Tetragonal HoNi4In2Ge4 from first principles

The starting structure is that of EuIn2Ir4Ge4 (I-42m), with Eu replaced by Ho, and Ir replaced by Ni.

VASP relaxed the atoms and the lattice in PBE, with PBE PAW potentials (Ni_pv, Ge_d, In_d, Ho_3), a 520 eV cutoff, Gaussian smearing of 0.1 eV and 5×5×5 k-points along the computed cell's own vectors. The spins are collinear and spin–orbit coupling is left out, so no moment has an orbital part. An atom's moment is the part within a sphere round it, so the atoms' moments needn't add up to the cell's.

Computing times, on virtual CPUs of a shared Intel Xeon server
Method | k-points | Work | Runs | Total CPU time
PBE (VASP) | 5×5×5 | 1 cell of 11 atoms, relaxed | 6 | 5 h
A total includes any relaxation, mostly from another method's geometry, and further runs for band edges, spin states, other properties or references, whose cells and meshes can differ.

The 4f electrons of Ho are frozen in the core, as in Ho³⁺, so no computed moment includes theirs. By Hund's rules the free ion has 10 μB, from spin and orbit together, and a crystal's field can lower that. The PBE formation energy is against the pure elements, each relaxed by the same method, and has no fitted corrections. In a test on known compounds, such values lay typically 0.05 eV per atom from measured enthalpies, and over 0.18 in one case of ten. It doesn't show whether the crystal is stable against other compounds.

Property | Method and value
Net spin moment of the 11-atom cell, without the 4f electrons of Ho | PBE gives 0.00 μB
Formation energy | PBE gives −0.341 eV/atom
Volume | PBE gives 17.06 Å³ per atom

In PBE the state given has no atom with a moment of 0.1 μB or more, and no gap or one of under 0.1 eV. Its spins started with sizes of 1.5 μB on Ni. The crystal was first relaxed from a start with parallel spins, and two other patterns of signs were then tried at that geometry. Both ended with much the same moments as the first. An order that wasn't tried may lie lower. The relaxation kept the symmetry of the atoms and their starting spins. Any distortions of under 0.02 Å were then averaged out.

The crystal is tetragonal, I-42m (No. 121), with a = 6.755 Å, c = 8.227 Å. These and the sites are of the conventional cell, and the computed one has 11 atoms.

Element | Site | Position | Spin moment in PBE, without the 4f electrons of Ho (μB)
Ni | 8i | 0.3392, 0.3392, 0.0911 | 0.00
Ge | 8i | 0.1797, 0.1797, 0.2995 | 0.00
In | 4c | 0, 1/2, 0 | 0.00
Ho | 2a | 0, 0, 0 | 0.00